Relaxed structures: Si3N4

In Si3N4, one Si atom in 18 was replaced by Rh, Pd or Ir. All runs used one cell of 42 atoms, in which the atoms and the lattice relaxed.

Si3N4 (P63/m), relaxed in MS-B86bl (VASP):
{"group": "P6_3/m", "cell": {"a": 7.649, "c": 2.92}, "sites": [["N", "2c", "1/3", "2/3", 0.25], ["N", "6h", 0.0306, 0.3299, 0.75], ["Si", "6h", 0.1749, 0.4062, 0.25]]}

Rh substituting for Si in Si3N4 (P63/m), 1 in 18, spin-polarized, relaxed in HSE06 (our DFT code):
42
Lattice="7.5821 0.0877 0 -3.7152 6.6014 0 0 0 8.7501" pbc="T T T"
N 1.614 6.553 0.581
Si 2.511 1.18 0.712
Si 5.43 1.636 0.699
N 1.058 2.132 0.732
N 3.83 2.282 0.733
Si 3.547 3.998 0.739
N -2.466 4.703 0.711
N 2.609 0.157 2.188
N 6.234 1.997 2.188
Si 0.239 2.557 2.188
N -0.171 4.224 2.188
N 2.712 4.417 2.188
Si -1.669 5.066 2.188
Rh 1.074 5.579 2.188
N 1.058 2.132 3.643
N 3.83 2.282 3.642
Si 3.547 3.998 3.636
Si 2.511 1.18 3.663
Si 5.43 1.636 3.676
N -2.466 4.703 3.664
N 1.614 6.553 3.794
N 2.435 0.232 5.112
N 6.262 2.14 5.12
Si 0.277 2.722 5.102
N 2.793 4.413 5.129
N 0.064 4.454 5.073
Si -1.548 5.111 5.104
Si 1.463 5.51 5.129
Si 2.475 1.194 6.563
Si 5.451 1.6 6.563
N 1.073 2.219 6.563
N 3.852 2.24 6.563
Si 3.636 3.956 6.563
N -2.386 4.664 6.563
N 1.533 6.469 6.563
N 2.435 0.232 8.013
N 6.262 2.14 8.005
Si 0.277 2.722 8.023
N 2.793 4.413 7.996
Si -1.548 5.111 8.021
Si 1.463 5.51 7.996
N 0.064 4.454 8.052

Rh substituting for Si in Si3N4 (P63/m), 1 in 18, spin-polarized, relaxed in PBEsol (our DFT code):
42
Lattice="7.6039 0.0903 0 -3.7238 6.6222 0 0 0 8.7688" pbc="T T T"
N 1.636 6.585 0.585
Si 2.53 1.178 0.712
Si 5.45 1.652 0.703
N 1.071 2.133 0.732
N 3.843 2.294 0.738
Si 3.543 4.013 0.743
N -2.485 4.719 0.713
N 2.631 0.149 2.192
N 6.261 2.017 2.192
Si 0.255 2.566 2.192
N -0.175 4.235 2.192
N 2.693 4.43 2.192
Si -1.68 5.077 2.192
Rh 1.056 5.611 2.192
N 3.843 2.294 3.646
Si 3.543 4.013 3.642
Si 2.53 1.178 3.672
Si 5.45 1.652 3.682
N 1.071 2.133 3.652
N -2.485 4.719 3.672
N 1.636 6.585 3.8
N 2.451 0.224 5.123
N 6.285 2.161 5.131
Si 0.29 2.733 5.113
N 2.788 4.419 5.141
N 0.064 4.468 5.081
Si -1.555 5.119 5.115
Si 1.464 5.534 5.135
Si 2.492 1.19 6.577
Si 5.473 1.611 6.577
N 1.085 2.221 6.577
N 3.866 2.247 6.577
Si 3.638 3.966 6.577
N -2.402 4.676 6.577
N 1.541 6.496 6.577
N 2.451 0.224 8.03
N 6.285 2.161 8.022
Si 0.29 2.733 8.04
N 2.788 4.419 8.012
Si -1.555 5.119 8.039
Si 1.464 5.534 8.018
N 0.064 4.468 8.073

Rh substituting for Si in Si3N4 (P63/m), 1 in 18, spin-polarized, relaxed in r2SCAN (our DFT code):
42
Lattice="7.5923 0.0847 0 -3.7229 6.6134 0 0 0 8.7607" pbc="T T T"
N 1.628 6.565 0.573
Si 2.507 1.184 0.712
Si 5.435 1.634 0.699
N 1.054 2.139 0.733
N 3.834 2.28 0.732
Si 3.556 3.999 0.737
N -2.47 4.713 0.71
N 2.596 0.163 2.19
N 6.238 1.994 2.19
Si 0.233 2.56 2.19
N -0.186 4.224 2.19
N 2.724 4.41 2.19
Si -1.677 5.08 2.19
Rh 1.077 5.582 2.19
N 1.054 2.139 3.648
N 3.834 2.28 3.648
Si 3.556 3.999 3.644
Si 2.507 1.184 3.668
Si 5.435 1.634 3.681
N -2.47 4.713 3.67
N 1.628 6.565 3.807
N 2.435 0.235 5.118
N 6.266 2.144 5.127
Si 0.272 2.729 5.108
N 2.798 4.414 5.136
N 0.064 4.464 5.078
Si -1.55 5.125 5.111
Si 1.47 5.515 5.135
Si 2.474 1.198 6.57
Si 5.457 1.598 6.57
N 1.07 2.225 6.57
N 3.856 2.241 6.57
Si 3.644 3.959 6.57
N -2.389 4.673 6.57
N 1.538 6.476 6.57
N 2.435 0.235 8.023
N 6.266 2.144 8.014
Si 0.272 2.729 8.033
N 2.798 4.414 8.005
Si -1.55 5.125 8.03
Si 1.47 5.515 8.006
N 0.064 4.464 8.063

Rh substituting for Si in Si3N4 (P63/m), 1 in 18, spin-polarized, relaxed in MS-B86bl (VASP):
42
Lattice="7.634 0.0853 0 -3.7433 6.6504 0 0 0 8.8015" pbc="T T T"
N 1.638 6.605 0.576
Si 2.525 1.188 0.715
Si 5.465 1.646 0.704
N 1.063 2.147 0.736
N 3.855 2.295 0.737
Si 3.572 4.023 0.741
N -2.487 4.742 0.714
N 2.615 0.16 2.2
N 6.277 2.004 2.2
Si 0.238 2.575 2.2
N -0.185 4.246 2.2
N 2.734 4.438 2.2
Si -1.682 5.104 2.2
Rh 1.087 5.616 2.2
Si 2.525 1.188 3.685
Si 5.465 1.646 3.697
N 1.063 2.147 3.665
N 3.855 2.295 3.664
Si 3.572 4.023 3.66
N -2.487 4.742 3.686
N 1.638 6.605 3.825
N 2.45 0.232 5.142
Si 0.278 2.744 5.132
N 0.063 4.488 5.103
Si -1.56 5.149 5.135
N 6.303 2.158 5.15
N 2.808 4.44 5.159
Si 1.472 5.548 5.159
Si 2.491 1.201 6.601
Si 5.487 1.609 6.601
N 1.078 2.232 6.601
N 3.877 2.254 6.601
Si 3.658 3.981 6.601
N -2.408 4.701 6.601
N 1.546 6.515 6.601
N 2.808 4.44 8.043
Si 1.472 5.548 8.044
N 2.45 0.232 8.06
N 6.303 2.158 8.052
Si 0.278 2.744 8.07
N 0.063 4.488 8.099
Si -1.56 5.149 8.068

Rh substituting for Si in Si3N4 (P63/m), 1 in 18, spin-polarized, relaxed in HISS (our DFT code):
42
Lattice="7.5469 0.0892 0 -3.6962 6.5658 0 0 0 8.7111" pbc="T T T"
N 1.599 6.515 0.581
Si 2.498 1.177 0.709
Si 5.405 1.626 0.696
N 1.052 2.123 0.73
N 3.813 2.27 0.729
Si 3.535 3.979 0.735
N -2.45 4.678 0.708
N 2.6 0.157 2.178
N 6.203 1.984 2.178
Si 0.234 2.543 2.178
N -0.169 4.201 2.178
N 2.708 4.4 2.178
Si -1.66 5.039 2.178
Rh 1.071 5.547 2.178
Si 2.498 1.177 3.647
N 1.052 2.123 3.626
N 3.813 2.27 3.627
Si 3.535 3.979 3.621
N -2.45 4.678 3.647
Si 5.405 1.626 3.66
N 1.599 6.515 3.774
N 2.423 0.235 5.089
N 6.233 2.125 5.097
Si 0.274 2.707 5.079
N 0.065 4.431 5.05
N 2.786 4.394 5.106
Si -1.538 5.087 5.082
Si 1.459 5.479 5.108
Si 2.463 1.191 6.533
Si 5.426 1.592 6.533
N 1.067 2.21 6.533
N 3.834 2.231 6.533
Si 3.623 3.938 6.533
N -2.37 4.638 6.533
N 1.525 6.434 6.533
N 2.423 0.235 7.978
N 6.233 2.125 7.97
Si 0.274 2.707 7.988
N 0.065 4.431 8.016
N 2.786 4.394 7.961
Si -1.538 5.087 7.985
Si 1.459 5.479 7.959

Pd substituting for Si in Si3N4 (P63/m), 1 in 18, spin-polarized, relaxed in HSE06 (our DFT code):
42
Lattice="7.576 0.0894 0 -3.7104 6.5935 0 0 0 8.7922" pbc="T T T"
N 1.592 6.561 0.51
Si 2.515 1.179 0.711
Si 5.429 1.635 0.693
N 1.059 2.126 0.737
N 3.83 2.289 0.741
Si 3.551 4.001 0.727
N -2.466 4.712 0.718
N 2.624 0.16 2.198
N 6.23 1.978 2.198
Si 0.243 2.553 2.198
N -0.176 4.203 2.198
N 2.72 4.417 2.198
Si -1.653 5.06 2.198
Pd 1.128 5.591 2.198
Si 2.515 1.179 3.685
Si 5.429 1.635 3.703
N 1.059 2.126 3.659
N 3.83 2.289 3.655
Si 3.551 4.001 3.669
N -2.466 4.712 3.678
N 1.592 6.561 3.887
N 2.431 0.234 5.138
N 6.256 2.142 5.149
Si 0.278 2.715 5.127
N 0.058 4.442 5.104
Si -1.548 5.106 5.13
N 2.788 4.403 5.157
Si 1.45 5.496 5.17
Si 2.473 1.19 6.594
Si 5.449 1.588 6.594
N 1.07 2.214 6.594
N 3.851 2.235 6.594
Si 3.633 3.95 6.594
N -2.389 4.665 6.594
N 1.53 6.452 6.594
N 6.256 2.142 8.04
N 2.788 4.403 8.031
Si 1.45 5.496 8.018
N 2.431 0.234 8.051
Si 0.278 2.715 8.062
N 0.058 4.442 8.085
Si -1.548 5.106 8.058

Pd substituting for Si in Si3N4 (P63/m), 1 in 18, spin-polarized, relaxed in PBEsol (our DFT code):
42
Lattice="7.6 0.0951 0 -3.7174 6.6127 0 0 0 8.8105" pbc="T T T"
N 1.612 6.595 0.513
Si 2.537 1.178 0.711
Si 5.452 1.653 0.695
N 1.075 2.126 0.737
N 3.846 2.303 0.745
Si 3.549 4.019 0.732
N -2.484 4.729 0.719
N 2.649 0.15 2.203
N 6.261 1.997 2.203
Si 0.259 2.562 2.203
N -0.183 4.209 2.203
N 2.707 4.429 2.203
Si -1.663 5.066 2.203
Pd 1.108 5.627 2.203
Si 2.537 1.178 3.694
Si 5.452 1.653 3.71
N 1.075 2.126 3.668
N 3.846 2.303 3.66
Si 3.549 4.019 3.673
N -2.484 4.729 3.687
N 1.612 6.595 3.892
N 2.449 0.227 5.149
Si 0.293 2.726 5.136
N 0.06 4.456 5.111
Si -1.555 5.114 5.141
N 6.283 2.167 5.16
N 2.785 4.412 5.168
Si 1.452 5.522 5.175
Si 2.492 1.188 6.608
Si 5.473 1.601 6.608
N 1.084 2.217 6.608
N 3.868 2.244 6.608
Si 3.637 3.962 6.608
N -2.404 4.677 6.608
N 1.539 6.479 6.608
N 2.785 4.412 8.047
Si 1.452 5.522 8.041
N 2.449 0.227 8.067
N 6.283 2.167 8.056
Si 0.293 2.726 8.079
N 0.06 4.456 8.105
Si -1.555 5.114 8.075

Pd substituting for Si in Si3N4 (P63/m), 1 in 18, spin-polarized, relaxed in r2SCAN (our DFT code):
42
Lattice="7.5884 0.0838 0 -3.7215 6.6088 0 0 0 8.8013" pbc="T T T"
N 1.604 6.576 0.505
Si 2.507 1.183 0.712
Si 5.435 1.631 0.692
N 1.055 2.134 0.736
N 3.834 2.284 0.738
Si 3.561 3.999 0.724
N -2.471 4.723 0.716
N 2.601 0.166 2.2
N 6.236 1.974 2.2
Si 0.235 2.558 2.2
N -0.195 4.203 2.2
N 2.735 4.396 2.2
Si -1.664 5.076 2.2
Pd 1.136 5.588 2.2
Si 2.507 1.183 3.689
Si 5.435 1.631 3.709
N 1.055 2.134 3.664
N 3.834 2.284 3.663
Si 3.561 3.999 3.677
N -2.471 4.723 3.685
N 1.604 6.576 3.896
N 2.431 0.237 5.143
Si 0.273 2.725 5.132
N 0.057 4.455 5.108
Si -1.552 5.122 5.136
N 6.261 2.148 5.155
N 2.793 4.406 5.163
Si 1.457 5.504 5.174
Si 2.471 1.195 6.601
Si 5.455 1.586 6.601
N 1.067 2.221 6.601
N 3.855 2.236 6.601
Si 3.64 3.954 6.601
N -2.393 4.676 6.601
N 1.534 6.462 6.601
N 6.261 2.148 8.047
N 2.793 4.406 8.039
Si 1.457 5.504 8.028
N 2.431 0.237 8.058
Si 0.273 2.725 8.07
N 0.057 4.455 8.094
Si -1.552 5.122 8.066

Pd substituting for Si in Si3N4 (P63/m), 1 in 18, spin-polarized, relaxed in MS-B86bl (VASP):
42
Lattice="7.6293 0.0827 0 -3.7429 6.6466 0 0 0 8.8403" pbc="T T T"
N 1.617 6.616 0.509
Si 2.524 1.185 0.715
Si 5.464 1.644 0.697
N 1.062 2.142 0.74
N 3.854 2.297 0.743
Si 3.575 4.021 0.729
N -2.489 4.75 0.72
N 2.618 0.163 2.21
N 6.273 1.99 2.21
Si 0.241 2.577 2.21
N -0.19 4.229 2.21
N 2.742 4.421 2.21
Si -1.669 5.099 2.21
Pd 1.145 5.623 2.21
Si 2.524 1.185 3.705
Si 5.464 1.644 3.723
N 1.062 2.142 3.68
N 3.854 2.297 3.677
Si 3.575 4.021 3.692
N -2.489 4.75 3.7
N 1.617 6.616 3.911
N 0.055 4.479 5.131
N 2.444 0.233 5.166
N 6.296 2.161 5.177
Si 0.278 2.741 5.155
N 2.802 4.431 5.185
Si -1.563 5.145 5.159
Si 1.459 5.538 5.195
Si 2.486 1.197 6.63
Si 5.484 1.596 6.63
N 1.074 2.228 6.63
N 3.874 2.247 6.63
Si 3.653 3.975 6.63
N -2.413 4.703 6.63
N 1.541 6.5 6.63
N 2.444 0.233 8.094
N 6.296 2.161 8.083
Si 0.278 2.741 8.106
N 2.802 4.431 8.076
N 0.055 4.479 8.129
Si -1.563 5.145 8.101
Si 1.459 5.538 8.066

Pd substituting for Si in Si3N4 (P63/m), 1 in 18, spin-polarized, relaxed in HISS (our DFT code):
42
Lattice="7.5393 0.0924 0 -3.6894 6.5553 0 0 0 8.7527" pbc="T T T"
N 1.575 6.522 0.508
Si 2.505 1.175 0.708
Si 5.403 1.627 0.69
N 1.055 2.114 0.735
N 3.813 2.28 0.738
Si 3.536 3.985 0.725
N -2.449 4.686 0.716
N 2.623 0.158 2.188
N 6.2 1.966 2.188
Si 0.24 2.537 2.188
N -0.172 4.179 2.188
N 2.712 4.409 2.188
Si -1.641 5.031 2.188
Pd 1.12 5.565 2.188
N 1.055 2.114 3.642
N 3.813 2.28 3.638
Si 2.505 1.175 3.668
Si 5.403 1.627 3.687
Si 3.536 3.985 3.651
N -2.449 4.686 3.661
N 1.575 6.522 3.869
N 2.42 0.236 5.115
N 6.227 2.126 5.125
Si 0.276 2.697 5.103
N 0.059 4.415 5.081
N 2.78 4.383 5.134
Si -1.538 5.079 5.107
Si 1.444 5.463 5.149
Si 2.462 1.186 6.565
Si 5.423 1.58 6.565
N 1.065 2.203 6.565
N 3.834 2.225 6.565
Si 3.62 3.931 6.565
N -2.372 4.638 6.565
N 1.522 6.415 6.565
N 2.42 0.236 8.014
N 6.227 2.126 8.004
Si 0.276 2.697 8.026
N 0.059 4.415 8.048
N 2.78 4.383 7.995
Si -1.538 5.079 8.022
Si 1.444 5.463 7.98

Ir substituting for Si in Si3N4 (P63/m), 1 in 18, spin-polarized, relaxed in HSE06 (our DFT code):
42
Lattice="7.5868 0.1029 0 -3.7045 6.5949 0 0 0 8.7547" pbc="T T T"
N 1.633 6.56 0.573
Si 2.526 1.187 0.709
Si 5.439 1.647 0.697
N 1.065 2.127 0.736
N 3.839 2.294 0.736
Si 3.551 4.011 0.74
N -2.469 4.709 0.708
N 2.647 0.146 2.189
N 6.241 1.993 2.189
Si 0.237 2.542 2.189
N -0.189 4.203 2.189
N 2.717 4.44 2.189
Si -1.677 5.053 2.189
Ir 1.042 5.591 2.189
N 1.065 2.127 3.642
N 3.839 2.294 3.642
Si 3.551 4.011 3.637
Si 2.526 1.187 3.668
Si 5.439 1.647 3.681
N -2.469 4.709 3.669
N 1.633 6.56 3.804
N 2.445 0.238 5.115
N 6.274 2.157 5.123
Si 0.286 2.723 5.104
N 2.8 4.413 5.134
N 0.074 4.457 5.074
Si -1.54 5.112 5.107
Si 1.476 5.515 5.136
Si 2.488 1.201 6.566
Si 5.465 1.612 6.566
N 1.081 2.221 6.566
N 3.864 2.248 6.566
Si 3.648 3.964 6.566
N -2.381 4.665 6.566
N 1.551 6.474 6.566
N 2.445 0.238 8.017
N 6.274 2.157 8.009
Si 0.286 2.723 8.028
N 2.8 4.413 7.998
Si -1.54 5.112 8.025
Si 1.476 5.515 7.996
N 0.074 4.457 8.058

Ir substituting for Si in Si3N4 (P63/m), 1 in 18, spin-polarized, relaxed in PBEsol (our DFT code):
42
Lattice="7.6086 0.1042 0 -3.7144 6.6163 0 0 0 8.7722" pbc="T T T"
N 1.654 6.59 0.579
Si 2.542 1.185 0.71
Si 5.458 1.663 0.7
N 1.077 2.129 0.735
N 3.85 2.305 0.741
Si 3.547 4.024 0.743
N -2.488 4.724 0.709
N 2.664 0.14 2.193
N 6.267 2.013 2.193
Si 0.251 2.552 2.193
N -0.19 4.217 2.193
N 2.699 4.455 2.193
Si -1.687 5.066 2.193
Ir 1.032 5.62 2.193
N 3.85 2.305 3.645
Si 3.547 4.024 3.643
Si 2.542 1.185 3.676
Si 5.458 1.663 3.686
N 1.077 2.129 3.651
N -2.488 4.724 3.677
N 1.654 6.59 3.807
N 2.461 0.23 5.125
N 6.296 2.177 5.134
Si 0.297 2.734 5.114
N 2.794 4.42 5.145
N 0.074 4.471 5.083
Si -1.549 5.12 5.117
Si 1.475 5.539 5.141
Si 2.503 1.197 6.579
Si 5.486 1.623 6.579
N 1.092 2.222 6.579
N 3.877 2.254 6.579
Si 3.649 3.973 6.579
N -2.397 4.679 6.579
N 1.558 6.501 6.579
N 2.461 0.23 8.033
N 6.296 2.177 8.025
Si 0.297 2.734 8.044
N 2.794 4.42 8.013
Si -1.549 5.12 8.042
Si 1.475 5.539 8.017
N 0.074 4.471 8.075

Ir substituting for Si in Si3N4 (P63/m), 1 in 18, spin-polarized, relaxed in r2SCAN (our DFT code):
42
Lattice="7.596 0.0995 0 -3.7121 6.607 0 0 0 8.7641" pbc="T T T"
N 1.646 6.571 0.567
Si 2.52 1.191 0.71
Si 5.444 1.644 0.697
N 1.061 2.135 0.736
N 3.841 2.291 0.735
Si 3.559 4.011 0.737
N -2.472 4.717 0.707
N 2.629 0.153 2.191
N 6.244 1.991 2.191
Si 0.23 2.545 2.191
N -0.201 4.205 2.191
N 2.728 4.434 2.191
Si -1.683 5.068 2.191
Ir 1.051 5.591 2.191
N 1.061 2.135 3.646
N 3.841 2.291 3.647
Si 3.559 4.011 3.645
Si 2.52 1.191 3.672
Si 5.444 1.644 3.685
N -2.472 4.717 3.675
N 1.646 6.571 3.815
N 2.445 0.241 5.121
N 6.277 2.16 5.129
Si 0.28 2.73 5.11
N 2.804 4.415 5.14
N 0.073 4.467 5.08
Si -1.543 5.125 5.113
Si 1.482 5.52 5.141
Si 2.485 1.205 6.573
Si 5.469 1.609 6.573
N 1.078 2.227 6.573
N 3.867 2.248 6.573
Si 3.654 3.967 6.573
N -2.384 4.675 6.573
N 1.556 6.481 6.573
N 2.445 0.241 8.025
N 6.277 2.16 8.017
Si 0.28 2.73 8.036
N 2.804 4.415 8.006
Si -1.543 5.125 8.033
Si 1.482 5.52 8.005
N 0.073 4.467 8.066

Ir substituting for Si in Si3N4 (P63/m), 1 in 18, spin-polarized, relaxed in MS-B86bl (VASP):
42
Lattice="7.6364 0.1004 0 -3.7316 6.6439 0 0 0 8.8035" pbc="T T T"
N 1.66 6.612 0.57
Si 2.541 1.195 0.713
Si 5.472 1.658 0.703
N 1.071 2.141 0.739
N 3.863 2.308 0.741
Si 3.573 4.036 0.742
N -2.491 4.748 0.712
N 2.653 0.15 2.201
N 6.283 2.005 2.201
Si 0.239 2.559 2.201
N -0.2 4.227 2.201
N 2.733 4.463 2.201
Si -1.687 5.093 2.201
Ir 1.05 5.629 2.201
Si 2.541 1.195 3.689
Si 5.472 1.658 3.699
N 1.071 2.141 3.663
N 3.863 2.308 3.661
Si 3.573 4.036 3.659
N -2.491 4.748 3.69
N 1.66 6.612 3.831
N 2.461 0.238 5.144
Si 0.286 2.744 5.133
N 0.072 4.489 5.103
Si -1.553 5.149 5.136
N 6.313 2.174 5.152
N 2.813 4.44 5.162
Si 1.483 5.553 5.161
Si 2.503 1.208 6.603
Si 5.499 1.62 6.603
N 1.086 2.233 6.603
N 3.888 2.262 6.603
Si 3.668 3.989 6.603
N -2.403 4.703 6.603
N 1.563 6.519 6.603
N 2.813 4.44 8.043
Si 1.483 5.553 8.044
N 2.461 0.238 8.061
N 6.313 2.174 8.054
Si 0.286 2.744 8.072
N 0.072 4.489 8.102
Si -1.553 5.149 8.07

Ir substituting for Si in Si3N4 (P63/m), 1 in 18, spin-polarized, relaxed in HISS (our DFT code):
42
Lattice="7.5506 0.1041 0 -3.6854 6.56 0 0 0 8.7171" pbc="T T T"
N 1.615 6.524 0.569
Si 2.512 1.183 0.707
Si 5.413 1.636 0.692
N 1.059 2.118 0.733
N 3.821 2.282 0.731
Si 3.539 3.991 0.737
N -2.453 4.683 0.705
N 2.636 0.147 2.179
N 6.209 1.979 2.179
Si 0.231 2.528 2.179
N -0.188 4.18 2.179
N 2.713 4.421 2.179
Si -1.667 5.026 2.179
Ir 1.04 5.561 2.179
N 1.059 2.118 3.625
N 3.821 2.282 3.627
Si 3.539 3.991 3.622
Si 2.512 1.183 3.652
Si 5.413 1.636 3.666
N -2.453 4.683 3.654
N 1.615 6.524 3.789
N 2.432 0.241 5.093
N 6.245 2.143 5.101
Si 0.282 2.709 5.082
N 0.075 4.434 5.053
N 2.793 4.395 5.112
Si -1.531 5.088 5.085
Si 1.471 5.486 5.116
Si 2.474 1.198 6.538
Si 5.439 1.604 6.538
N 1.075 2.213 6.538
N 3.846 2.238 6.538
Si 3.635 3.946 6.538
N -2.364 4.64 6.538
N 1.544 6.44 6.538
N 2.432 0.241 7.982
N 6.245 2.143 7.975
Si 0.282 2.709 7.994
N 0.075 4.434 8.023
N 2.793 4.395 7.964
Si -1.531 5.088 7.99
Si 1.471 5.486 7.96
